Relaxed structures from a DFT study of W on As's site in As2Te3 (C2/m)

They can include metastable forms and reference structures, such as a clean host or a free molecule. Learned potentials proposed many of the starting structures, and made any amorphous part.

A periodic cell (As19Te30W, charge +3), relaxed in r2SCAN+rVV10:
50
Lattice="-0.8559 0 9.9521 7.3066 -10.0542 0.0239 7.3066 10.0542 0.0239" pbc="T T T"
Te 5.296 -2.015 0.254
Te 5.302 2.018 0.252
Te 5.431 -6.052 0.377
Te 12.726 0.005 0.369
Te 5.441 6.064 0.374
As 2.803 -2.17 1.301
As 2.809 2.173 1.294
As 10.141 0 1.434
As 10.175 -3.912 1.489
As 10.163 3.912 1.489
Te 7.561 -0.002 2.696
Te 7.598 -4.03 2.828
Te 7.587 4.03 2.836
Te 7.662 -8.207 3.206
Te 7.669 8.215 3.216
Te 3.781 -4.041 3.268
Te 3.773 0.003 3.287
Te 3.789 4.046 3.274
Te 10.994 -1.991 3.402
Te 10.991 2 3.398
As 8.523 -1.961 4.265
As 8.52 1.957 4.263
As 8.714 -5.963 4.376
As 8.713 5.955 4.385
W 1.695 0.007 4.623
As 5.112 -1.974 5.638
As 5.107 1.98 5.633
As 5.219 -6.069 5.669
As 5.221 6.078 5.664
As 12.526 0.009 5.782
Te 2.502 -1.913 6.427
Te 2.501 1.914 6.428
Te 10.059 -3.969 6.583
Te 10.052 3.976 6.576
Te 10.064 0.005 6.685
Te 6.201 -3.968 7.083
Te 6.142 0.002 7.118
Te 6.203 3.971 7.072
Te 6.257 -8.03 7.222
Te 6.26 8.048 7.216
As 3.583 -4.22 8.566
As 10.899 -1.934 8.613
As 3.443 0 8.616
As 10.893 1.941 8.618
As 3.593 4.228 8.563
Te 8.368 -5.931 9.632
Te 8.35 -1.984 9.646
Te 0.963 0.008 9.619
Te 8.344 1.984 9.645
Te 8.361 5.939 9.634

A periodic cell (As19Te30W, charge +1), relaxed in r2SCAN+rVV10:
50
Lattice="-0.8559 0 9.9521 7.3066 -10.0542 0.0239 7.3066 10.0542 0.0239" pbc="T T T"
Te 5.332 -1.998 0.258
Te 5.343 2.025 0.257
Te 5.454 -6.047 0.42
Te 12.749 0.016 0.397
Te 5.456 6.081 0.42
As 2.844 -2.085 1.315
As 2.86 2.122 1.321
As 10.188 0.015 1.44
As 10.182 -3.935 1.489
As 10.181 3.966 1.497
Te 7.535 -3.996 2.707
Te 7.535 0.014 2.663
Te 7.531 4.021 2.71
Te 7.665 -8.226 3.178
Te 7.657 8.256 3.178
Te 3.773 0.011 3.286
Te 3.677 -4.056 3.369
Te 10.944 -1.978 3.441
Te 10.945 2.004 3.441
Te 3.682 4.085 3.363
As 8.455 -1.957 4.212
As 8.455 1.982 4.214
As 8.527 -5.877 4.281
As 8.521 5.905 4.282
W 1.65 0.014 4.594
As 5.267 -6.023 5.721
As 5.12 -1.974 5.688
As 5.116 1.998 5.687
As 5.272 6.058 5.721
As 12.564 0.016 5.779
Te 2.54 -1.894 6.462
Te 2.534 1.926 6.466
Te 10.117 -3.977 6.624
Te 10.111 4.001 6.622
Te 10.103 0.016 6.702
Te 6.178 0.013 7.144
Te 6.214 3.94 7.145
Te 6.28 -8.028 7.219
Te 6.213 -3.915 7.151
Te 6.284 8.062 7.22
As 3.494 0.012 8.528
As 3.632 -4.191 8.606
As 10.931 -1.939 8.607
As 10.928 1.976 8.607
As 3.643 4.223 8.606
Te 8.383 -1.965 9.63
Te 1.031 0.01 9.601
Te 8.383 1.993 9.633
Te 8.404 -5.953 9.657
Te 8.395 5.975 9.659

A periodic cell (As19Te30W, charge +1, atomic moments summing to 1.6 μB), relaxed in r2SCAN+rVV10:
50
Lattice="-0.8559 0 9.9521 7.3066 -10.0542 0.0239 7.3066 10.0542 0.0239" pbc="T T T"
Te 5.357 -2.005 0.269
Te 5.36 2.01 0.27
Te 5.443 -6.033 0.386
Te 12.73 0.005 0.383
Te 5.451 6.042 0.385
As 2.856 -2.066 1.359
As 10.173 0.002 1.427
As 2.86 2.074 1.355
As 10.178 -3.966 1.473
As 10.17 3.971 1.475
Te 7.546 0 2.672
Te 7.56 4.029 2.75
Te 7.568 -4.025 2.751
Te 7.64 -8.19 3.126
Te 7.637 8.197 3.128
Te 3.729 -4.054 3.343
Te 3.736 4.059 3.341
Te 10.971 -1.982 3.406
Te 3.741 0.003 3.37
Te 10.964 1.987 3.406
As 8.495 -1.975 4.227
As 8.489 1.978 4.227
As 8.6 -5.951 4.322
As 8.591 5.954 4.32
W 1.554 0.004 4.668
As 5.1 -1.99 5.598
As 5.102 1.994 5.594
As 5.228 -6.04 5.705
As 5.228 6.048 5.701
As 12.536 0.004 5.775
Te 2.537 -1.922 6.457
Te 2.54 1.926 6.457
Te 10.075 -3.976 6.616
Te 10.072 3.981 6.61
Te 10.075 0.002 6.693
Te 6.166 0.001 7.037
Te 6.194 -3.953 7.096
Te 6.195 3.96 7.09
Te 6.271 -8.047 7.212
Te 6.272 8.057 7.209
As 3.602 -4.164 8.602
As 10.905 -1.955 8.613
As 3.536 0.001 8.57
As 10.903 1.965 8.612
As 3.612 4.17 8.601
Te 8.361 -1.999 9.628
Te 1.042 0.002 9.617
Te 8.36 2.002 9.628
Te 8.39 -5.978 9.669
Te 8.382 5.98 9.672

A periodic cell (As19Te30W, charge -1), relaxed in r2SCAN+rVV10:
50
Lattice="-0.8559 0 9.9521 7.3066 -10.0542 0.0239 7.3066 10.0542 0.0239" pbc="T T T"
Te 12.779 -0.006 0.343
Te 5.473 -5.973 0.397
Te 5.367 -1.946 0.414
Te 5.367 1.937 0.41
Te 5.47 5.963 0.395
As 10.207 -4.027 1.366
As 10.211 4.016 1.371
As 10.36 -0.003 1.521
As 2.792 -1.987 1.615
As 2.788 1.966 1.617
Te 7.56 -3.954 2.782
Te 7.607 -0.004 2.767
Te 7.561 3.948 2.78
Te 7.614 -8.136 3.127
Te 7.608 8.118 3.123
Te 3.707 -4.054 3.443
Te 11.103 -2.031 3.365
Te 11.104 2.021 3.368
Te 3.709 4.038 3.445
Te 3.332 -0.007 3.567
As 8.635 -1.988 4.259
As 8.633 1.981 4.258
As 8.567 -5.846 4.352
As 8.562 5.842 4.354
W 0.919 -0.006 5.016
As 12.925 -0.008 5.038
As 5.012 -1.942 5.608
As 5.006 1.926 5.608
As 5.352 -5.916 5.666
As 5.329 5.896 5.659
Te 10.185 -3.99 6.55
Te 2.48 -1.905 6.551
Te 2.479 1.888 6.554
Te 10.203 3.977 6.55
Te 9.888 -0.009 6.746
Te 6.485 -8.376 6.835
Te 6.491 8.368 6.833
Te 6.183 -3.865 7.11
Te 6.082 -0.007 7.069
Te 6.177 3.858 7.103
As 10.817 -1.862 8.434
As 10.813 1.853 8.431
As 3.487 -0.003 8.671
As 3.642 -4.031 8.756
As 3.637 4.016 8.756
Te 8.448 -2.018 9.627
Te 8.446 2.011 9.63
Te 8.365 -6.019 9.682
Te 8.369 6.005 9.686
Te 0.984 -0.011 9.783

A periodic cell (As19Te30W, charge -1, atomic moments summing to 1.6 μB), relaxed in r2SCAN+rVV10:
50
Lattice="-0.8559 0 9.9521 7.3066 -10.0542 0.0239 7.3066 10.0542 0.0239" pbc="T T T"
Te 12.636 0.075 0.316
Te 5.425 1.93 0.323
Te 5.393 -2.027 0.352
Te 5.479 5.988 0.361
Te 5.442 -6.019 0.478
As 10.127 0.057 1.42
As 10.305 -3.925 1.508
As 2.769 -2.119 1.474
As 2.835 1.819 1.507
As 10.19 3.932 1.486
Te 7.457 3.949 2.692
Te 7.518 -0.084 2.818
Te 7.664 -4.031 2.923
Te 7.594 8.09 2.952
Te 7.748 -8.176 3.096
Te 3.601 -4.101 3.406
Te 11.119 -1.924 3.39
Te 10.903 1.985 3.412
Te 3.626 -0.049 3.482
Te 3.886 4.008 3.456
As 8.395 1.956 4.252
As 8.413 5.863 4.26
As 8.692 -2.05 4.385
As 8.713 -5.977 4.471
W 1.251 -0.221 4.903
As 4.97 5.751 5.429
As 5.252 -1.977 5.543
As 13.509 0.523 5.472
As 4.891 1.847 5.55
As 5.178 -5.953 5.768
Te 2.729 -2.006 6.451
Te 2.349 1.82 6.536
Te 9.911 -3.985 6.553
Te 10.152 0.088 6.589
Te 9.981 4.045 6.617
Te 6.759 8.398 6.687
Te 6.07 3.895 6.96
Te 6.211 -3.929 7.124
Te 6.142 0.011 7.069
Te 6.316 -7.719 7.411
As 10.759 -1.75 8.412
As 10.742 1.927 8.44
As 3.585 -0.094 8.632
As 3.628 -4.113 8.739
As 3.585 3.995 8.788
Te 8.408 -2.039 9.64
Te 8.274 2.035 9.625
Te 1.011 -0.031 9.72
Te 8.357 6.012 9.666
Te 8.374 -6.005 9.85

A periodic cell (As19Te30W, charge -2, atomic moments summing to 2.4 μB), relaxed in r2SCAN+rVV10:
50
Lattice="-0.8559 0 9.9521 7.3066 -10.0542 0.0239 7.3066 10.0542 0.0239" pbc="T T T"
Te 5.333 -2 0.278
Te 12.662 0 0.341
Te 5.344 1.99 0.282
Te 5.446 -6.023 0.43
Te 5.448 6.015 0.431
As 2.828 -2.042 1.445
As 10.126 -0.013 1.41
As 10.2 -3.897 1.454
As 2.862 2.036 1.477
As 10.208 3.881 1.475
Te 7.531 -3.974 2.784
Te 7.534 3.955 2.788
Te 7.521 -0.01 2.851
Te 7.628 -8.148 3.031
Te 7.623 8.139 3.032
Te 3.78 -0.004 3.285
Te 3.69 -4.069 3.401
Te 11.033 -1.961 3.4
Te 11.034 1.947 3.405
Te 3.69 4.058 3.404
As 8.523 -5.934 4.299
As 8.568 -2.011 4.306
As 8.567 1.991 4.311
As 8.524 5.922 4.296
W 1.45 -0.006 4.71
As 5.01 1.976 5.544
As 5.022 -2.002 5.565
As 5.207 -6.088 5.748
As 13.688 -0.003 5.693
As 5.242 6.078 5.766
Te 2.483 -1.926 6.469
Te 2.48 1.917 6.467
Te 10.059 -3.968 6.578
Te 10.222 -0.008 6.59
Te 10.031 3.956 6.582
Te 6.095 -0.005 7
Te 6.136 -3.957 7.065
Te 6.146 3.928 7.054
Te 6.331 -7.975 7.368
Te 6.346 7.984 7.386
As 10.847 -1.848 8.426
As 10.824 1.842 8.425
As 3.467 -0.006 8.547
As 3.582 -4.139 8.701
As 3.592 4.128 8.696
Te 8.333 -2.005 9.636
Te 8.321 1.992 9.642
Te 8.366 -5.947 9.714
Te 0.986 -0.001 9.681
Te 8.354 5.933 9.725

A periodic cell (As19Te30W, atomic moments summing to 0.8 μB), relaxed in r2SCAN+rVV10:
50
Lattice="-0.8559 0 9.9521 7.3066 -10.0542 0.0239 7.3066 10.0542 0.0239" pbc="T T T"
Te 5.471 -5.98 0.383
Te 5.396 -1.977 0.406
Te 12.714 -0.006 0.374
Te 5.399 1.961 0.408
Te 5.472 5.974 0.385
As 10.237 -3.999 1.406
As 10.231 3.986 1.403
As 10.253 -0.008 1.495
As 2.804 -1.964 1.587
As 2.807 1.959 1.585
Te 7.597 -4.038 2.824
Te 7.529 -0.008 2.763
Te 7.597 4.027 2.825
Te 7.659 -8.081 3.149
Te 7.657 8.064 3.154
Te 3.847 -4.049 3.441
Te 11.008 -2.001 3.375
Te 11.006 1.987 3.375
Te 3.837 4.033 3.444
Te 3.41 -0.002 3.636
As 8.546 -1.995 4.276
As 8.544 1.982 4.274
As 8.694 -5.903 4.426
As 8.702 5.89 4.43
W 1.014 -0.006 5.1
As 12.981 -0.008 5.107
As 5.117 -5.828 5.495
As 5.013 1.896 5.55
As 5.133 5.825 5.506
As 5.009 -1.902 5.55
Te 10.067 -3.974 6.585
Te 2.495 -1.921 6.562
Te 2.501 1.918 6.568
Te 10.057 3.958 6.585
Te 9.947 -0.008 6.718
Te 6.493 -8.261 6.783
Te 6.483 8.249 6.795
Te 6.15 -3.911 6.996
Te 6.152 3.895 7.004
Te 6.104 -0.005 7.065
As 10.824 -1.856 8.45
As 10.819 1.842 8.45
As 3.631 -4.046 8.738
As 3.607 -0.005 8.709
As 3.637 4.034 8.745
Te 8.428 -2.073 9.61
Te 8.422 2.054 9.609
Te 8.385 -6.052 9.738
Te 8.377 6.039 9.733
Te 1.059 -0.01 9.819

A periodic cell (As19Te30W, atomic moments summing to 2.4 μB), relaxed in r2SCAN+rVV10:
50
Lattice="-0.8559 0 9.9521 7.3066 -10.0542 0.0239 7.3066 10.0542 0.0239" pbc="T T T"
Te 5.362 -1.973 0.314
Te 5.366 2 0.312
Te 5.419 -6.003 0.376
Te 12.75 0.015 0.365
Te 5.426 6.035 0.37
As 10.144 -4.007 1.427
As 10.214 0.015 1.435
As 10.138 4.035 1.433
As 2.854 -1.99 1.469
As 2.857 2.021 1.466
Te 7.548 -3.989 2.746
Te 7.586 0.011 2.708
Te 7.544 4.019 2.753
Te 7.618 -8.184 3.102
Te 7.617 8.213 3.1
Te 3.671 0.016 3.315
Te 3.688 -4.028 3.357
Te 11.02 -1.992 3.378
Te 11.018 2.019 3.382
Te 3.692 4.059 3.355
As 8.559 -1.975 4.237
As 8.556 1.998 4.238
As 8.533 -5.942 4.295
As 8.529 5.971 4.3
W 1.49 0.013 4.742
As 5.246 -6.004 5.725
As 5.197 -1.977 5.657
As 5.193 2.004 5.654
As 5.246 6.035 5.721
As 12.518 0.018 5.757
Te 2.608 -1.932 6.442
Te 2.605 1.956 6.444
Te 10.085 -3.978 6.595
Te 10.082 4.005 6.592
Te 10.071 0.016 6.661
Te 6.234 -3.93 7.146
Te 6.237 0.013 7.121
Te 6.234 3.957 7.141
Te 6.302 -8.036 7.183
Te 6.301 8.07 7.178
As 3.571 -4.085 8.641
As 10.901 -1.956 8.587
As 3.509 0.012 8.583
As 10.897 1.988 8.589
As 3.577 4.114 8.64
Te 8.351 -5.965 9.649
Te 8.374 -1.979 9.616
Te 1.021 0.013 9.648
Te 8.371 2.01 9.616
Te 8.348 5.992 9.653

A periodic cell (As19Te30W, charge +2, atomic moments summing to 0.8 μB), relaxed in r2SCAN+rVV10:
50
Lattice="-0.8559 0 9.9521 7.3066 -10.0542 0.0239 7.3066 10.0542 0.0239" pbc="T T T"
Te 5.317 -2.013 0.262
Te 5.323 2.018 0.259
Te 5.444 -6.047 0.398
Te 12.736 0.005 0.382
Te 5.45 6.056 0.394
As 2.823 -2.122 1.312
As 2.831 2.131 1.308
As 10.162 0.001 1.433
As 10.182 -3.939 1.499
As 10.176 3.944 1.502
Te 7.55 0.001 2.687
Te 7.569 -4.02 2.763
Te 7.563 4.023 2.767
Te 7.658 -8.21 3.175
Te 7.653 8.217 3.179
Te 3.734 -4.048 3.318
Te 3.763 0.004 3.299
Te 3.739 4.055 3.318
Te 10.976 -1.993 3.423
Te 10.972 1.998 3.423
As 8.496 -1.975 4.242
As 8.492 1.976 4.244
As 8.62 -5.949 4.332
As 8.616 5.952 4.335
W 1.668 0.004 4.63
As 5.249 -6.047 5.697
As 5.118 -1.979 5.671
As 5.116 1.984 5.668
As 5.25 6.057 5.695
As 12.55 0.007 5.779
Te 2.526 -1.923 6.449
Te 2.525 1.929 6.45
Te 10.093 -3.982 6.607
Te 10.089 3.989 6.603
Te 10.089 0.004 6.691
Te 6.214 -3.947 7.127
Te 6.165 0.002 7.139
Te 6.213 3.952 7.121
Te 6.275 -8.034 7.222
Te 6.276 8.047 7.218
As 3.605 -4.208 8.588
As 10.913 -1.943 8.614
As 3.488 0 8.588
As 10.909 1.953 8.616
As 3.612 4.216 8.586
Te 8.366 -1.984 9.639
Te 1.001 0.003 9.606
Te 8.363 1.987 9.641
Te 8.383 -5.948 9.653
Te 8.378 5.954 9.655

A periodic cell (As19Te30W, charge +1), relaxed in r2SCAN+rVV10:
50
Lattice="-0.8559 0 9.9521 7.3066 -10.0542 0.0239 7.3066 10.0542 0.0239" pbc="T T T"
Te 5.469 -2.046 0.228
Te 5.473 1.831 0.159
Te 5.382 6.045 0.331
Te 5.319 -6.142 0.422
Te 12.608 0 0.409
As 10.124 -3.997 1.334
As 2.961 -2.067 1.354
As 3.09 1.864 1.432
As 10.108 -0.047 1.474
As 10.123 4.056 1.515
Te 7.349 4.04 2.633
Te 7.364 -0.078 2.695
Te 7.504 8.072 2.748
Te 7.603 -8.11 2.849
Te 7.444 -4.141 2.753
Te 3.623 -4.099 3.317
Te 10.861 -2.013 3.413
Te 3.794 -0.154 3.384
Te 10.811 2 3.433
Te 3.858 4.006 3.455
As 8.291 2.006 4.147
As 8.369 -2.084 4.222
As 8.409 6.046 4.207
As 8.603 -6.113 4.306
As 1.318 -0.086 4.281
As 5.234 2.466 5.445
As 12.601 0.039 5.741
As 5.172 6.231 5.66
As 5.391 -6.033 5.825
As 5.158 -1.766 6.412
Te 10.104 -0.017 6.572
Te 2.944 1.842 6.64
Te 10.161 3.995 6.594
Te 10.014 -4.025 6.653
Te 2.583 -2.029 6.719
Te 6.278 4.261 7.047
Te 6.274 -8.106 7.281
Te 6.385 0.59 7.255
Te 6.221 8.119 7.257
Te 6.31 -4.173 7.475
W 3.978 -0.23 8.213
As 10.757 1.877 8.521
As 3.589 4.109 8.546
As 3.605 -4.288 8.646
As 10.871 -1.959 8.57
Te 1.505 -0.023 9.524
Te 8.221 1.895 9.546
Te 8.351 -2.054 9.633
Te 8.335 5.967 9.642
Te 8.431 -6.13 9.691

A periodic cell (As19Te30W, charge +1, atomic moments summing to 1.6 μB), relaxed in r2SCAN+rVV10:
50
Lattice="-0.8559 0 9.9521 7.3066 -10.0542 0.0239 7.3066 10.0542 0.0239" pbc="T T T"
Te 5.427 -1.966 0.249
Te 5.446 1.926 0.242
Te 5.395 -6.086 0.401
Te 5.38 6.079 0.376
Te 12.667 0.025 0.492
As 10.096 -3.856 1.337
As 2.927 -2.068 1.423
As 10.16 3.979 1.437
As 10.142 0.06 1.478
As 2.988 1.978 1.494
Te 7.307 -0.01 2.561
Te 7.437 -4.112 2.712
Te 7.401 4.07 2.663
Te 7.536 8.032 2.84
Te 7.591 -8.047 2.888
Te 3.704 -4.076 3.381
Te 3.736 -0.042 3.419
Te 10.791 -2.01 3.48
Te 10.768 2 3.486
Te 3.829 4.017 3.5
As 8.257 -2.01 4.135
As 8.218 1.992 4.13
As 1.27 -0.031 4.318
As 8.534 6.032 4.299
As 8.597 -6.077 4.379
As 5.054 2.268 5.367
As 5.304 -2.168 5.661
As 5.289 6.133 5.741
As 5.374 -6.087 5.79
As 12.66 0.012 5.812
Te 10.171 -0.005 6.623
Te 10.167 3.98 6.633
Te 10.106 -3.977 6.677
Te 2.84 -1.975 6.71
Te 2.754 1.922 6.693
Te 6.038 -0.022 7.044
Te 6.26 4.039 7.032
Te 6.33 -8.076 7.342
Te 6.336 -4.076 7.259
Te 6.308 8.084 7.327
W 3.699 0.015 8.46
As 3.599 -4.178 8.585
As 10.933 -1.895 8.617
As 10.906 1.963 8.606
As 3.558 4.208 8.567
Te 8.365 -1.97 9.609
Te 8.371 1.992 9.611
Te 8.387 6.006 9.639
Te 8.389 -6.04 9.686
Te 1.258 0.009 9.685

A periodic cell (As19Te30W, charge -1), relaxed in r2SCAN+rVV10:
50
Lattice="-0.8559 0 9.9521 7.3066 -10.0542 0.0239 7.3066 10.0542 0.0239" pbc="T T T"
Te 5.451 1.812 0.114
Te 5.46 -1.978 0.22
Te 5.383 6.035 0.32
Te 5.398 -6.112 0.417
Te 12.614 -0.038 0.4
As 3.007 1.899 1.315
As 10.182 -4.101 1.41
As 2.976 -2.038 1.407
As 10.099 -0.013 1.426
As 10.156 4.058 1.509
Te 7.438 -4.099 2.701
Te 7.378 -0.029 2.719
Te 7.44 4.064 2.653
Te 7.545 -8.097 2.778
Te 7.526 8.077 2.772
Te 3.758 4.001 3.341
Te 3.684 -4.023 3.426
Te 10.852 -2.016 3.422
Te 3.781 -0.049 3.39
Te 10.876 2.009 3.456
As 8.568 -6.097 4.226
As 8.366 -2.072 4.212
As 1.304 -0.038 4.244
As 8.336 2.038 4.155
As 8.521 6.097 4.257
As 5.548 2.334 5.614
As 5.047 6.15 5.6
As 12.478 0.06 5.694
As 5.375 -6.054 5.797
As 4.893 -1.526 6.259
Te 9.923 -4.054 6.643
Te 10.028 0.019 6.611
Te 3.071 1.852 6.598
Te 10.159 4.004 6.639
Te 2.316 -2.076 6.882
Te 6.291 4.325 7.118
Te 6.107 8.08 7.113
Te 6.255 -4.073 7.245
Te 6.259 -8.145 7.254
Te 6.489 0.457 7.261
W 3.935 -0.259 8.159
As 3.597 4.049 8.514
As 10.815 -1.976 8.568
As 10.803 1.941 8.563
As 3.7 -4.233 8.651
Te 1.448 -0.075 9.5
Te 8.415 -6.117 9.614
Te 8.325 -2.036 9.649
Te 8.318 2.06 9.668
Te 8.404 5.992 9.689

A periodic cell (As19Te30W, charge -1, atomic moments summing to 1.6 μB), relaxed in r2SCAN+rVV10:
50
Lattice="-0.8559 0 9.9521 7.3066 -10.0542 0.0239 7.3066 10.0542 0.0239" pbc="T T T"
Te 5.48 1.822 0.1
Te 5.467 -2.048 0.246
Te 5.369 6.065 0.316
Te 5.329 -6.112 0.43
Te 12.621 -0.019 0.418
As 10.138 -4.037 1.331
As 2.972 -2.058 1.382
As 10.104 0 1.444
As 3.078 1.864 1.385
As 10.11 4.024 1.501
Te 7.435 -4.108 2.728
Te 7.378 -0.035 2.707
Te 7.392 4.075 2.658
Te 7.617 -8.081 2.761
Te 7.54 8.073 2.806
Te 3.685 -4.062 3.38
Te 10.849 -2.009 3.397
Te 3.782 -0.086 3.39
Te 10.835 2.017 3.446
Te 3.802 4.05 3.354
As 8.311 2.03 4.148
As 8.612 -6.104 4.237
As 8.375 -2.07 4.208
As 1.313 -0.033 4.277
As 8.514 6.069 4.258
As 5.363 2.372 5.508
As 5.106 6.192 5.637
As 12.53 0.066 5.736
As 5.344 -6.003 5.833
As 5.036 -1.766 6.355
Te 9.977 -4.017 6.647
Te 10.059 0.025 6.589
Te 2.983 1.858 6.589
Te 10.13 3.988 6.621
Te 2.422 -2.047 6.685
Te 6.288 4.275 7.07
Te 6.417 0.545 7.163
Te 6.152 8.108 7.208
Te 6.272 -8.088 7.263
Te 6.27 -4.115 7.446
W 3.943 -0.246 8.172
As 3.614 4.043 8.526
As 10.819 -1.963 8.55
As 10.798 1.956 8.593
As 3.596 -4.238 8.662
Te 1.488 -0.043 9.49
Te 8.432 -6.138 9.621
Te 8.31 -2.008 9.626
Te 8.299 2.017 9.627
Te 8.341 5.989 9.671

A periodic cell (As19Te30W, charge -3), relaxed in r2SCAN+rVV10:
50
Lattice="-0.8559 0 9.9521 7.3066 -10.0542 0.0239 7.3066 10.0542 0.0239" pbc="T T T"
Te 5.485 -1.859 0.062
Te 5.484 1.861 0.062
Te 5.381 -5.993 0.341
Te 5.383 5.996 0.339
Te 12.666 0.001 0.393
As 3.006 -1.946 1.231
As 3.005 1.952 1.229
As 10.116 -0.001 1.358
As 10.219 -4.084 1.487
As 10.216 4.087 1.488
Te 7.573 -8.043 2.79
Te 7.446 -4.054 2.761
Te 7.459 -0.003 2.796
Te 7.447 4.048 2.761
Te 7.572 8.044 2.788
Te 3.811 -0.002 3.261
Te 3.766 -3.986 3.412
Te 10.956 -2.023 3.442
Te 10.952 2.022 3.443
Te 3.77 3.982 3.412
As 8.467 -2.046 4.245
As 1.388 0.003 4.234
As 8.465 2.046 4.248
As 8.582 -6.102 4.261
As 8.579 6.106 4.262
As 5.044 -5.934 5.645
As 5.046 5.936 5.644
As 12.65 0.003 5.781
As 5.076 -1.456 6.157
As 5.073 1.45 6.155
Te 2.422 -1.979 6.633
Te 10.176 0.003 6.58
Te 2.415 1.969 6.635
Te 9.915 -4.039 6.695
Te 9.915 4.038 6.699
Te 6.114 -4.015 7.12
Te 6.116 4.017 7.116
Te 6.143 -7.949 7.214
Te 6.144 7.955 7.211
Te 6.905 0 7.607
W 4.007 -0.001 7.931
As 3.565 -4.076 8.518
As 3.571 4.075 8.519
As 10.869 -2.021 8.573
As 10.87 2.024 8.579
Te 1.516 -0.001 9.367
Te 8.341 -6.029 9.647
Te 8.338 6.024 9.647
Te 8.337 -2.089 9.71
Te 8.336 2.083 9.71

A periodic cell (As19Te30W, charge -3, atomic moments summing to 1.4 μB), relaxed in r2SCAN+rVV10:
50
Lattice="-0.8559 0 9.9521 7.3066 -10.0542 0.0239 7.3066 10.0542 0.0239" pbc="T T T"
Te 5.44 -1.884 0.109
Te 5.443 1.883 0.105
Te 5.407 -5.977 0.345
Te 5.41 5.986 0.344
Te 12.687 -0.002 0.393
As 2.939 -1.976 1.249
As 2.943 1.974 1.251
As 10.136 -0.001 1.363
As 10.246 -4.074 1.48
As 10.241 4.077 1.483
Te 7.509 -8.042 2.737
Te 7.44 -4.057 2.704
Te 7.43 -0.002 2.725
Te 7.437 4.057 2.704
Te 7.506 8.038 2.745
Te 3.726 -0.001 3.276
Te 3.718 -3.972 3.408
Te 3.72 3.972 3.408
Te 10.921 -2.013 3.45
Te 10.918 2.015 3.452
As 8.529 -6.077 4.221
As 8.43 -2.036 4.2
As 1.28 0 4.16
As 8.427 2.036 4.197
As 8.53 6.076 4.226
As 5.151 -5.929 5.714
As 5.147 5.929 5.711
As 12.741 0.002 5.858
As 5.078 -1.408 6.149
As 5.078 1.395 6.138
Te 10.245 0.003 6.58
Te 9.989 -4.03 6.667
Te 2.469 -2.004 6.662
Te 2.477 2.003 6.666
Te 9.993 4.029 6.669
Te 6.145 -3.921 7.124
Te 6.144 3.92 7.113
Te 6.198 -7.916 7.255
Te 6.193 7.921 7.255
Te 6.901 0.002 7.637
W 3.963 -0.003 8.016
As 3.567 -4.05 8.497
As 3.573 4.047 8.499
As 10.895 -2.028 8.568
As 10.898 2.03 8.578
Te 1.45 -0.001 9.394
Te 8.339 6.002 9.649
Te 8.345 -6.004 9.652
Te 8.351 -2.093 9.703
Te 8.355 2.093 9.703

A periodic cell (As19Te30W, charge -2, atomic moments summing to 0.8 μB), relaxed in r2SCAN+rVV10:
50
Lattice="-0.8559 0 9.9521 7.3066 -10.0542 0.0239 7.3066 10.0542 0.0239" pbc="T T T"
Te 5.453 -1.876 0.086
Te 5.453 1.876 0.082
Te 5.417 -5.992 0.346
Te 5.419 5.996 0.34
Te 12.688 -0.001 0.371
As 2.966 -1.965 1.251
As 2.968 1.965 1.251
As 10.155 -0.002 1.371
As 10.248 -4.073 1.489
As 10.244 4.076 1.493
Te 7.467 -4.033 2.717
Te 7.465 4.033 2.715
Te 7.556 -8.065 2.774
Te 7.483 -0.001 2.757
Te 7.554 8.065 2.779
Te 3.79 -0.001 3.278
Te 3.744 -3.978 3.409
Te 3.746 3.977 3.406
Te 10.969 -2.015 3.451
Te 10.967 2.016 3.451
As 8.557 -6.083 4.233
As 8.476 -2.039 4.233
As 1.365 -0.001 4.229
As 8.473 2.038 4.231
As 8.557 6.082 4.236
As 5.064 -5.926 5.658
As 5.062 5.93 5.653
As 12.625 0.007 5.76
As 5.029 -1.47 6.142
As 5.029 1.454 6.131
Te 10.162 0.004 6.608
Te 9.936 -4.036 6.686
Te 2.432 -2.005 6.673
Te 2.439 1.999 6.678
Te 9.938 4.034 6.69
Te 6.128 -3.95 7.115
Te 6.122 3.946 7.101
Te 6.148 -7.957 7.198
Te 6.141 7.967 7.196
Te 6.877 0.001 7.61
W 3.96 -0.005 7.97
As 3.593 -4.081 8.541
As 3.598 4.078 8.54
As 10.866 -2.011 8.555
As 10.871 2.015 8.567
Te 1.472 -0.002 9.394
Te 8.367 -6.015 9.664
Te 8.344 -2.072 9.711
Te 8.35 2.072 9.715
Te 8.362 6.012 9.662

A periodic cell (As19Te30W, atomic moments summing to 0.8 μB), relaxed in r2SCAN+rVV10:
50
Lattice="-0.8559 0 9.9521 7.3066 -10.0542 0.0239 7.3066 10.0542 0.0239" pbc="T T T"
Te 5.468 1.811 0.113
Te 5.444 -2.025 0.234
Te 5.377 6.055 0.326
Te 5.336 -6.121 0.432
Te 12.617 -0.001 0.406
As 10.139 -4.031 1.36
As 2.956 -2.051 1.395
As 3.068 1.887 1.388
As 10.106 -0.004 1.455
As 10.107 4.027 1.495
Te 7.38 4.054 2.633
Te 7.437 -4.107 2.718
Te 7.362 -0.042 2.693
Te 7.586 -8.085 2.769
Te 7.525 8.093 2.77
Te 3.65 -4.064 3.369
Te 10.846 -2.007 3.415
Te 3.778 -0.091 3.382
Te 10.825 2.021 3.438
Te 3.792 4.033 3.363
As 8.297 2.031 4.144
As 8.597 -6.102 4.243
As 8.359 -2.066 4.2
As 8.468 6.061 4.218
As 1.312 -0.026 4.254
As 5.389 2.383 5.543
As 5.158 6.197 5.645
As 12.544 0.066 5.724
As 5.359 -6.001 5.817
As 5.067 -1.784 6.362
Te 10.015 -4.027 6.637
Te 10.067 0.021 6.586
Te 2.99 1.858 6.596
Te 10.14 4.005 6.614
Te 2.459 -2.018 6.732
Te 6.315 4.288 7.101
Te 6.277 -8.085 7.245
Te 6.409 0.507 7.175
Te 6.178 8.125 7.206
Te 6.283 -4.137 7.451
W 3.938 -0.247 8.184
As 3.604 4.092 8.523
As 10.839 -1.952 8.57
As 10.776 1.919 8.558
As 3.594 -4.271 8.67
Te 1.494 -0.034 9.503
Te 8.425 -6.117 9.63
Te 8.331 -2.026 9.63
Te 8.28 1.992 9.611
Te 8.335 5.984 9.671
